Hexagonal CoPdS2 from first principles

CoPdS2 was built from VPdS2 (P-6m2) by replacing V by Co.

How was it computed?
We optimised the atoms and lattice with plane-wave r2SCAN in our DFT code, keeping the symmetry. We then ran PBEsol+SOC (VASP) on the result. For comparison we relaxed it with the hybrid HSE06 (our DFT code) and PBEsol (our DFT code).

Computing times, on virtual CPUs of a shared AMD EPYC server
Method | k-points | One run
r2SCAN (our DFT code) | 14×14×5 | 59 s on 1 CPU
r2SCAN (VASP) | 14×14×5 | not given
PBEsol (our DFT code) | 14×14×5 | 30 s on 1 CPU
PBEsol+SOC (VASP) | 14×14×5 | not given
OFR2 (VASP) | 14×14×5 | not given
r2SCAN+rVV10 (our DFT code) | 14×14×5 | 30 s on 1 CPU
HSE06 (our DFT code) | 11×11×4 | 92 s on 2 CPUs
RPA@r2SCAN (VASP) | n/a | not given
PBEsol+DMFT (w2dynamics) | 22×22×8 | not given
One run is the wall time to compute the 4-atom cell from scratch, at fixed geometry with those k-points, plus any analysis of its bands, orbitals and charges, which differs between methods. The RPA's time for a cell covers about twenty starts of its program, on the primitive cell and several k-meshes, which count as one run. DMFT's k-points and times are for primitive cells, which can have fewer atoms, and one run covers its bands and all the iterations of its loop.

The properties listed below are for a state with no moment on Co. The formation energy's elemental references include the S8 molecule. The Fermi velocity is from interpolated bands, which at times puts it 10 to 20% too low. HSE06 tends to make a metal's bands too wide and its moments too large, so a GGA is often nearer to measurement. The density of states is a broadened average over interpolated bands, and can be 20% or more from the value at the Fermi level itself.

Where are the atoms?
Hexagonal, P-6m2 (No. 187), with a = 3.138 Å, c = 7.217 Å
S 2i (2/3, 1/3, 0.315)
Co 1b (0, 0, 1/2)
Pd 1e (2/3, 1/3, 0)

What does the calculation predict?
Property | r2SCAN | HSE06 | PBEsol | PBEsol+SOC
Formation energy (eV/atom) | −0.202 | −0.124 | −0.272 | n/a
Volume per atom (Å³) | 15.38 | 15.14 | 14.80 | n/a
Bulk modulus (GPa) | 121 | 122 | 130 | n/a
Density of states at E_F (states/eV per atom) | 0.64 | 0.49 | 0.68 | 0.71
Shear modulus (GPa) | 46 | n/a | 45 | n/a
Debye temperature from elasticity (K) | 364 | n/a | 359 | n/a
Highest phonon at Γ (cm⁻¹) | n/a | 439 | 435 | n/a
Mean Fermi velocity (10⁵ m/s) | 3.5 | 4.3 | 3.4 | n/a

It has no band gap in r2SCAN. It has none in HSE06 either. The machine-learned potential MACE-MPA-0 disagrees on the shear modulus, giving 14 GPa. Dynamical mean-field theory (PBEsol+DMFT in w2dynamics; U = 7.3 eV and J = 0.88 eV on Co d; U = 5.1 eV and J = 0.7 eV on Pd d; a static U of 3 eV on S p) describes the paramagnet at 600 K. Such results depend on U and J, and some true Mott insulators stay metals. The paramagnet is a Fermi liquid. It has a mass enhancement of 1.4 and no large unscreened d moment.

What is known of its stability?
At 0 K, PBEsol finds no imaginary vibration at the zone centre, though the machine-learned potential MACE-MPA-0 finds it unstable, with imaginary vibration in a supercell of 64 atoms (down to 53i cm⁻¹). The RPA's numerical error is about 5 meV per atom in a crystal with a clear gap and 15 in one without, or at times three times that, so it doesn't resolve smaller differences. Its formation energies count from magnetic elements whose own energies can be 0.1 to 0.2 eV per atom off. In RPA@r2SCAN (VASP), at the r2SCAN geometry, this crystal's formation energy from the elements is −0.195 eV/atom.